Relaxed structures: Li2ClF

Films of Li2ClF with (110) faces were cut to different thicknesses. Each has the bulk's composition, and bare surfaces. Indices refer to the conventional cell of the ordered crystal (P4/mmm). On the cubic axes of the simpler crystal in which F and Cl aren't told apart, (110) is of the type {100}. The in-plane lattice was held at the bulk's, and all atoms relaxed.

Li2ClF (P4/mmm), relaxed in r2SCAN+D3(BJ) (our DFT code):
{"group": "P4/mmm", "cell": {"a": 3.313, "c": 4.564}, "sites": [["Cl", "1c", 0.5, 0.5, 0], ["F", "1b", 0, 0, 0.5], ["Li", "1a", 0, 0, 0], ["Li", "1d", 0.5, 0.5, 0.5]]}

Li2ClF (P4/mmm), relaxed in AM05 (SIESTA):
{"group": "P4/mmm", "cell": {"a": 3.365, "c": 4.654}, "sites": [["Cl", "1c", 0.5, 0.5, 0], ["F", "1b", 0, 0, 0.5], ["Li", "1a", 0, 0, 0], ["Li", "1d", 0.5, 0.5, 0.5]]}

The (110) surface of Li2ClF (P4/mmm), 7.1 Å film, relaxed in r2SCAN (our DFT code):
12
Lattice="4.6036 0 0 0 4.7272 0 0 0 17.7026" pbc="T T F"
Cl 0 0 6.208
Li 0 2.364 6.512
F 2.302 2.364 6.906
Li 2.302 0 6.967
Li 0 0 8.851
F 2.302 0 8.851
Cl 0 2.364 8.851
Li 2.302 2.364 8.851
Li 2.302 0 10.735
F 2.302 2.364 10.796
Li 0 2.364 11.191
Cl 0 0 11.495

The (110) surface of Li2ClF (P4/mmm), 7.1 Å film, relaxed in PBEsol (VASP):
12
Lattice="4.5922 0 0 0 4.6952 0 0 0 17.7026" pbc="T T F"
Cl 0 0 6.215
Li 0 2.348 6.515
F 2.296 2.348 6.896
Li 2.296 0 6.962
Li 0 0 8.851
F 2.296 0 8.851
Cl 0 2.348 8.851
Li 2.296 2.348 8.851
Li 2.296 0 10.74
F 2.296 2.348 10.807
Li 0 2.348 11.187
Cl 0 0 11.488

The (110) surface of Li2ClF (P4/mmm), 7.1 Å film, relaxed in LDA (our DFT code):
12
Lattice="4.4986 0 0 0 4.6033 0 0 0 17.7026" pbc="T T F"
Cl 0 0 6.275
Li 0 2.302 6.561
F 2.249 2.302 6.94
Li 2.249 0 7.008
Li 0 0 8.851
F 2.249 0 8.851
Cl 0 2.302 8.851
Li 2.249 2.302 8.851
Li 2.249 0 10.695
F 2.249 2.302 10.763
Li 0 2.302 11.142
Cl 0 0 11.427

The (110) surface of Li2ClF (P4/mmm), 7.1 Å film, relaxed in r2SCAN+D3(BJ) (our DFT code):
12
Lattice="4.565 0 0 0 4.6851 0 0 0 17.7026" pbc="T T F"
Cl 0 0 6.2
Li 0 2.343 6.516
F 2.282 2.343 6.906
Li 2.282 0 6.967
Li 0 0 8.851
F 2.282 0 8.851
Cl 0 2.343 8.851
Li 2.282 2.343 8.851
Li 2.282 0 10.735
F 2.282 2.343 10.797
Li 0 2.343 11.187
Cl 0 0 11.503

The (110) surface of Li2ClF (P4/mmm), 7.1 Å film, relaxed in AM05 (SIESTA):
12
Lattice="4.6509 0 0 0 4.761 0 0 0 17.7026" pbc="T T F"
Cl 0 0 6.174
Li 0 2.38 6.475
Li 2.325 0 6.932
F 2.325 2.38 6.87
Li 0 0 8.851
F 2.325 0 8.851
Cl 0 2.38 8.851
Li 2.325 2.38 8.851
Li 2.325 0 10.771
F 2.325 2.38 10.833
Li 0 2.38 11.228
Cl 0 0 11.529

The (110) surface of Li2ClF (P4/mmm), 11.8 Å film, relaxed in r2SCAN (our DFT code):
20
Lattice="4.6036 0 0 0 4.7272 0 0 0 22.4052" pbc="T T F"
Cl 0 0 6.161
Li 0 2.364 6.479
Li 2.302 0 6.937
F 2.302 2.364 6.858
Li 2.302 2.364 8.744
Li 0 0 8.769
F 2.302 0 8.795
Cl 0 2.364 8.843
Cl 0 0 11.203
Li 2.302 0 11.203
Li 0 2.364 11.203
F 2.302 2.364 11.203
Li 0 0 13.637
F 2.302 0 13.61
Cl 0 2.364 13.562
Li 2.302 2.364 13.661
Li 2.302 0 15.468
F 2.302 2.364 15.547
Li 0 2.364 15.926
Cl 0 0 16.244

The (110) surface of Li2ClF (P4/mmm), 11.8 Å film, relaxed in PBEsol (VASP):
20
Lattice="4.5922 0 0 0 4.6952 0 0 0 22.4052" pbc="T T F"
Cl 0 0 6.195
Li 0 2.348 6.511
F 2.296 2.348 6.892
Li 2.296 0 6.974
Li 0 0 8.782
F 2.296 0 8.844
Li 2.296 2.348 8.809
Cl 0 2.348 8.86
Cl 0 0 11.203
Li 2.296 0 11.203
Li 0 2.348 11.203
F 2.296 2.348 11.203
Cl 0 2.348 13.546
Li 0 0 13.623
F 2.296 0 13.562
Li 2.296 2.348 13.597
Li 2.296 0 15.432
F 2.296 2.348 15.513
Li 0 2.348 15.894
Cl 0 0 16.21

The (110) surface of Li2ClF (P4/mmm), 11.8 Å film, relaxed in LDA (our DFT code):
20
Lattice="4.4986 0 0 0 4.6033 0 0 0 22.4052" pbc="T T F"
Cl 0 0 6.332
Li 0 2.302 6.629
F 2.249 2.302 7.033
Li 2.249 0 7.115
Li 0 0 8.848
F 2.249 0 8.948
Cl 0 2.302 8.921
Li 2.249 2.302 8.931
Cl 0 0 11.203
Li 2.249 0 11.203
Li 0 2.302 11.203
F 2.249 2.302 11.203
F 2.249 0 13.457
Cl 0 2.302 13.484
Li 2.249 2.302 13.474
Li 0 0 13.557
Li 2.249 0 15.29
F 2.249 2.302 15.372
Li 0 2.302 15.776
Cl 0 0 16.073

The (110) surface of Li2ClF (P4/mmm), 11.8 Å film, relaxed in r2SCAN+D3(BJ) (our DFT code):
20
Lattice="4.565 0 0 0 4.6851 0 0 0 22.4052" pbc="T T F"
Cl 0 0 6.186
Li 0 2.343 6.515
F 2.282 2.343 6.902
Li 2.282 0 6.979
Li 0 0 8.791
F 2.282 0 8.84
Li 2.282 2.343 8.803
Cl 0 2.343 8.865
Cl 0 0 11.203
Li 2.282 0 11.203
Li 0 2.343 11.203
F 2.282 2.343 11.203
Cl 0 2.343 13.54
Li 0 0 13.614
F 2.282 0 13.565
Li 2.282 2.343 13.602
Li 2.282 0 15.426
F 2.282 2.343 15.503
Li 0 2.343 15.89
Cl 0 0 16.219

The (110) surface of Li2ClF (P4/mmm), 11.8 Å film, relaxed in AM05 (SIESTA):
20
Lattice="4.6509 0 0 0 4.761 0 0 0 22.4052" pbc="T T F"
Cl 0 0 6.147
Li 0 2.38 6.461
Li 2.325 0 6.946
F 2.325 2.38 6.868
Li 0 0 8.76
Cl 0 2.38 8.842
Li 2.325 2.38 8.831
F 2.325 0 8.852
Cl 0 0 11.203
Li 2.325 0 11.203
Li 0 2.38 11.203
F 2.325 2.38 11.203
Li 0 0 13.645
F 2.325 0 13.553
Cl 0 2.38 13.564
Li 2.325 2.38 13.574
Li 2.325 0 15.459
F 2.325 2.38 15.538
Li 0 2.38 15.944
Cl 0 0 16.258

The (110) surface of Li2ClF (P4/mmm), 16.5 Å film, relaxed in r2SCAN (our DFT code):
28
Lattice="4.6036 0 0 0 4.7272 0 0 0 27.1077" pbc="T T F"
Cl 0 0 5.658
Li 0 2.364 6.017
F 2.302 2.364 6.239
Li 2.302 0 6.307
Li 2.302 2.364 8.027
F 2.302 0 8.117
Li 0 0 8.36
Cl 0 2.364 8.548
Cl 0 0 11.014
Li 0 2.364 11.155
F 2.302 2.364 11.576
Li 2.302 0 11.677
Li 0 0 13.554
F 2.302 0 13.554
Cl 0 2.364 13.554
Li 2.302 2.364 13.554
Li 2.302 0 15.43
F 2.302 2.364 15.532
Li 0 2.364 15.953
Cl 0 0 16.094
Cl 0 2.364 18.56
Li 0 0 18.748
F 2.302 0 18.991
Li 2.302 2.364 19.08
Li 2.302 0 20.8
F 2.302 2.364 20.869
Li 0 2.364 21.091
Cl 0 0 21.45

The (110) surface of Li2ClF (P4/mmm), 16.5 Å film, relaxed in PBEsol (VASP):
28
Lattice="4.5922 0 0 0 4.6952 0 0 0 27.1077" pbc="T T F"
Cl 0 0 5.668
Li 0 2.348 6.03
F 2.296 2.348 6.231
Li 2.296 0 6.303
Li 2.296 2.348 8.035
F 2.296 0 8.123
Li 0 0 8.346
Cl 0 2.348 8.555
Cl 0 0 11.009
Li 0 2.348 11.159
F 2.296 2.348 11.571
Li 2.296 0 11.669
Li 0 0 13.554
F 2.296 0 13.554
Cl 0 2.348 13.554
Li 2.296 2.348 13.554
Li 2.296 0 15.439
F 2.296 2.348 15.537
Li 0 2.348 15.949
Cl 0 0 16.098
Cl 0 2.348 18.553
Li 0 0 18.762
F 2.296 0 18.985
Li 2.296 2.348 19.073
Li 2.296 0 20.805
F 2.296 2.348 20.877
Li 0 2.348 21.078
Cl 0 0 21.44

The (110) surface of Li2ClF (P4/mmm), 16.5 Å film, relaxed in LDA (our DFT code):
28
Lattice="4.4986 0 0 0 4.6033 0 0 0 27.1077" pbc="T T F"
Cl 0 0 5.923
Li 0 2.302 6.271
Li 2.249 0 6.549
F 2.249 2.302 6.474
Li 2.249 2.302 8.242
F 2.249 0 8.33
Li 0 0 8.524
Cl 0 2.302 8.719
Cl 0 0 11.077
Li 0 2.302 11.215
F 2.249 2.302 11.61
Li 2.249 0 11.71
Li 0 0 13.554
F 2.249 0 13.554
Cl 0 2.302 13.554
Li 2.249 2.302 13.554
Li 2.249 0 15.397
F 2.249 2.302 15.498
Li 0 2.302 15.892
Cl 0 0 16.031
Cl 0 2.302 18.389
Li 0 0 18.583
F 2.249 0 18.778
Li 2.249 2.302 18.865
Li 2.249 0 20.559
F 2.249 2.302 20.634
Li 0 2.302 20.836
Cl 0 0 21.185

The (110) surface of Li2ClF (P4/mmm), 16.5 Å film, relaxed in r2SCAN+D3(BJ) (our DFT code):
28
Lattice="4.565 0 0 0 4.6851 0 0 0 27.1077" pbc="T T F"
Cl 0 0 5.692
Li 0 2.343 6.07
F 2.282 2.343 6.295
Li 2.282 0 6.362
Li 2.282 2.343 8.085
F 2.282 0 8.174
Li 0 0 8.418
Cl 0 2.343 8.599
Cl 0 0 11.024
Li 0 2.343 11.162
F 2.282 2.343 11.57
Li 2.282 0 11.677
Li 0 0 13.554
F 2.282 0 13.554
Cl 0 2.343 13.554
Li 2.282 2.343 13.554
Li 2.282 0 15.431
F 2.282 2.343 15.538
Li 0 2.343 15.946
Cl 0 0 16.083
Cl 0 2.343 18.509
Li 0 0 18.69
F 2.282 0 18.934
Li 2.282 2.343 19.023
Li 2.282 0 20.746
F 2.282 2.343 20.813
Li 0 2.343 21.038
Cl 0 0 21.416

The (110) surface of Li2ClF (P4/mmm), 16.5 Å film, relaxed in AM05 (SIESTA):
28
Lattice="4.6509 0 0 0 4.761 0 0 0 27.1077" pbc="T T F"
Cl 0 0 5.534
Li 0 2.38 5.911
F 2.325 2.38 6.114
Li 2.325 0 6.177
Li 2.325 2.38 7.949
F 2.325 0 8.022
Li 0 0 8.235
Cl 0 2.38 8.473
Cl 0 0 10.974
Li 0 2.38 11.134
F 2.325 2.38 11.548
Li 2.325 0 11.637
Li 0 0 13.554
F 2.325 0 13.554
Cl 0 2.38 13.554
Li 2.325 2.38 13.554
Li 2.325 0 15.47
F 2.325 2.38 15.56
Li 0 2.38 15.974
Cl 0 0 16.134
Cl 0 2.38 18.634
Li 0 0 18.873
F 2.325 0 19.086
Li 2.325 2.38 19.159
Li 2.325 0 20.931
F 2.325 2.38 20.994
Li 0 2.38 21.196
Cl 0 0 21.574

The (110) surface of Li2ClF (P4/mmm), 21.2 Å film, relaxed in r2SCAN (our DFT code):
36
Lattice="4.6036 0 0 0 4.7272 0 0 0 31.8103" pbc="T T F"
Cl 0 0 5.599
Li 0 2.364 5.957
Li 2.302 0 6.249
F 2.302 2.364 6.18
Li 2.302 2.364 7.969
F 2.302 0 8.059
Li 0 0 8.305
Cl 0 2.364 8.49
Cl 0 0 10.95
Li 0 2.364 11.084
F 2.302 2.364 11.488
Li 2.302 0 11.624
Li 2.302 2.364 13.378
Li 0 0 13.495
F 2.302 0 13.474
Cl 0 2.364 13.523
Cl 0 0 15.905
Li 2.302 0 15.905
Li 0 2.364 15.905
F 2.302 2.364 15.905
Li 0 0 18.316
F 2.302 0 18.336
Cl 0 2.364 18.287
Li 2.302 2.364 18.432
Li 2.302 0 20.187
F 2.302 2.364 20.322
Li 0 2.364 20.727
Cl 0 0 20.86
Cl 0 2.364 23.321
Li 0 0 23.506
F 2.302 0 23.752
Li 2.302 2.364 23.841
Li 2.302 0 25.561
F 2.302 2.364 25.63
Li 0 2.364 25.854
Cl 0 0 26.211

The (110) surface of Li2ClF (P4/mmm), 21.2 Å film, relaxed in PBEsol (VASP):
36
Lattice="4.5922 0 0 0 4.6952 0 0 0 31.8103" pbc="T T F"
Cl 0 0 5.645
Li 0 2.348 6.005
F 2.296 2.348 6.205
Li 2.296 0 6.277
Li 2.296 2.348 8.008
F 2.296 0 8.096
Li 0 0 8.322
Cl 0 2.348 8.534
Cl 0 0 10.984
Li 0 2.348 11.13
F 2.296 2.348 11.553
Li 2.296 0 11.68
Li 0 0 13.515
F 2.296 0 13.547
Cl 0 2.348 13.545
Li 2.296 2.348 13.48
Cl 0 0 15.905
Li 2.296 0 15.905
Li 0 2.348 15.905
F 2.296 2.348 15.905
Li 0 0 18.295
F 2.296 0 18.264
Cl 0 2.348 18.265
Li 2.296 2.348 18.33
Li 2.296 0 20.13
F 2.296 2.348 20.257
Li 0 2.348 20.68
Cl 0 0 20.827
Cl 0 2.348 23.277
Li 0 0 23.488
F 2.296 0 23.715
Li 2.296 2.348 23.802
Li 2.296 0 25.533
F 2.296 2.348 25.605
Li 0 2.348 25.805
Cl 0 0 26.166

The (110) surface of Li2ClF (P4/mmm), 21.2 Å film, relaxed in LDA (our DFT code):
36
Lattice="4.4986 0 0 0 4.6033 0 0 0 31.8103" pbc="T T F"
Cl 0 0 5.951
Li 0 2.302 6.3
F 2.249 2.302 6.501
Li 2.249 0 6.576
Li 2.249 2.302 8.269
F 2.249 0 8.357
Li 0 0 8.559
Cl 0 2.302 8.75
Cl 0 0 11.115
Li 0 2.302 11.259
F 2.249 2.302 11.673
Li 2.249 0 11.798
Li 0 0 13.576
F 2.249 0 13.63
Cl 0 2.302 13.605
Li 2.249 2.302 13.575
Cl 0 0 15.905
Li 2.249 0 15.905
Li 0 2.302 15.905
F 2.249 2.302 15.905
Li 0 0 18.235
F 2.249 0 18.18
Cl 0 2.302 18.206
Li 2.249 2.302 18.235
Li 2.249 0 20.012
F 2.249 2.302 20.138
Li 0 2.302 20.552
Cl 0 0 20.695
Cl 0 2.302 23.06
Li 0 0 23.252
F 2.249 0 23.453
Li 2.249 2.302 23.541
Li 2.249 0 25.234
F 2.249 2.302 25.309
Li 0 2.302 25.51
Cl 0 0 25.859

The (110) surface of Li2ClF (P4/mmm), 21.2 Å film, relaxed in r2SCAN+D3(BJ) (our DFT code):
36
Lattice="4.565 0 0 0 4.6851 0 0 0 31.8103" pbc="T T F"
Cl 0 0 5.714
Li 0 2.343 6.084
F 2.282 2.343 6.314
Li 2.282 0 6.384
Li 2.282 2.343 8.105
F 2.282 0 8.195
Li 0 0 8.423
Cl 0 2.343 8.597
Cl 0 0 11.011
Li 0 2.343 11.14
F 2.282 2.343 11.533
Li 2.282 0 11.669
Li 2.282 2.343 13.441
Li 0 0 13.521
F 2.282 0 13.524
Cl 0 2.343 13.551
Cl 0 0 15.905
Li 2.282 0 15.905
Li 0 2.343 15.905
F 2.282 2.343 15.905
Li 0 0 18.289
F 2.282 0 18.286
Cl 0 2.343 18.26
Li 2.282 2.343 18.37
Li 2.282 0 20.141
F 2.282 2.343 20.278
Li 0 2.343 20.671
Cl 0 0 20.8
Cl 0 2.343 23.213
Li 0 0 23.387
F 2.282 0 23.615
Li 2.282 2.343 23.705
Li 2.282 0 25.426
F 2.282 2.343 25.496
Li 0 2.343 25.726
Cl 0 0 26.096

The (110) surface of Li2ClF (P4/mmm), 21.2 Å film, relaxed in AM05 (SIESTA):
36
Lattice="4.6509 0 0 0 4.761 0 0 0 31.8103" pbc="T T F"
Cl 0 0 5.488
Li 0 2.38 5.866
Li 2.325 0 6.129
F 2.325 2.38 6.066
Li 2.325 2.38 7.898
F 2.325 0 7.972
Li 0 0 8.193
Cl 0 2.38 8.433
Cl 0 0 10.938
Li 0 2.38 11.103
F 2.325 2.38 11.546
Li 2.325 0 11.657
Li 0 0 13.495
Cl 0 2.38 13.53
Li 2.325 2.38 13.522
F 2.325 0 13.562
Cl 0 0 15.905
Li 2.325 0 15.905
Li 0 2.38 15.905
F 2.325 2.38 15.905
F 2.325 0 18.248
Li 0 0 18.316
Cl 0 2.38 18.28
Li 2.325 2.38 18.288
Li 2.325 0 20.153
F 2.325 2.38 20.264
Li 0 2.38 20.708
Cl 0 0 20.872
Cl 0 2.38 23.377
Li 0 0 23.618
F 2.325 0 23.838
Li 2.325 2.38 23.912
Li 2.325 0 25.682
F 2.325 2.38 25.744
Li 0 2.38 25.944
Cl 0 0 26.322
